Relaxed structures: Cs2AgBiBr6

In Cs2AgBiBr6, a fraction x of the Br atoms was replaced by I. Every composition used one cell of 10 atoms with 6 of these sites, and the atoms and the lattice relaxed.

Cs2AgBiBr6 (Fm-3m), relaxed in PBE+D3(BJ) (SIESTA):
{"group": "Fm-3m", "cell": {"a": 11.364}, "sites": [["Ag", "4b", 0, 0, 0.5], ["Bi", "4a", 0, 0, 0], ["Br", "24e", 0, 0, 0.2529], ["Cs", "8c", 0.25, 0.25, 0.25]]}

Cs2AgBiI4Br2 (I4/mmm), unstable to distortion according to a learned potential, relaxed in PBE+D3(BJ) (SIESTA):
{"group": "I4/mmm", "cell": {"a": 8.567, "c": 11.4}, "sites": [["Ag", "2b", 0, 0, 0.5], ["Bi", "2a", 0, 0, 0], ["Br", "4e", 0, 0, 0.2522], ["Cs", "4d", 0, 0.5, 0.25], ["I", "8h", 0.2455, 0.2455, 0.5]]}

Cs2AgBiI6 (Fm-3m), unstable to distortion according to a learned potential, relaxed in PBEsol (VASP):
{"group": "Fm-3m", "cell": {"a": 11.939}, "sites": [["Ag", "4b", 0, 0, 0.5], ["Bi", "4a", 0, 0, 0], ["Cs", "8c", 0.25, 0.25, 0.25], ["I", "24e", 0, 0, 0.2554]]}

Cs2AgBiI6 (Fm-3m), unstable to distortion according to a learned potential, relaxed in PBE+D3(BJ) (SIESTA):
{"group": "Fm-3m", "cell": {"a": 12.118}, "sites": [["Ag", "4b", 0, 0, 0.5], ["Bi", "4a", 0, 0, 0], ["Cs", "8c", 0.25, 0.25, 0.25], ["I", "24e", 0, 0, 0.2542]]}
